Relaxed structures: Ce2O3

Superlattices of Ce2O3 and Nd2O3 were built with (0001) interfaces. Each has n planes of Ce and then n of Nd, and n was varied. Each stands free: its atoms and lattice relaxed, so the two kinds of layer share one in-plane lattice. The two pure crystals are given unstrained, in the same structure.

Ce2O3 (P-3m1), spin-polarized, relaxed in r2SCAN (VASP):
{"group": "P-3m1", "cell": {"a": 3.868, "c": 5.903}, "sites": [["Ce", "2d", "1/3", "2/3", 0.2391], ["O", "1a", 0, 0, 0], ["O", "2d", "1/3", "2/3", 0.6488]]}

Ce2O3 (P-3m1), spin-polarized, relaxed in TM (VASP):
{"group": "P-3m1", "cell": {"a": 3.844, "c": 5.899}, "sites": [["Ce", "2d", "1/3", "2/3", 0.2402], ["O", "1a", 0, 0, 0], ["O", "2d", "1/3", "2/3", 0.6476]]}

Ce2O3 (P-3m1), spin-polarized, relaxed in OFR2 (VASP):
{"group": "P-3m1", "cell": {"a": 3.82, "c": 5.893}, "sites": [["Ce", "2d", "1/3", "2/3", 0.2407], ["O", "1a", 0, 0, 0], ["O", "2d", "1/3", "2/3", 0.6466]]}

Nd2O3 (P-3m1), spin-polarized, relaxed in PBEsol (VASP):
{"group": "P-3m1", "cell": {"a": 3.771, "c": 5.88}, "sites": [["Nd", "2d", "1/3", "2/3", 0.2416], ["O", "1a", 0, 0, 0], ["O", "2d", "1/3", "2/3", 0.6471]]}

Nd2O3 (P-3m1), spin-polarized, relaxed in OFR2 (VASP):
{"group": "P-3m1", "cell": {"a": 3.787, "c": 5.912}, "sites": [["Nd", "2d", "1/3", "2/3", 0.2424], ["O", "1a", 0, 0, 0], ["O", "2d", "1/3", "2/3", 0.6472]]}
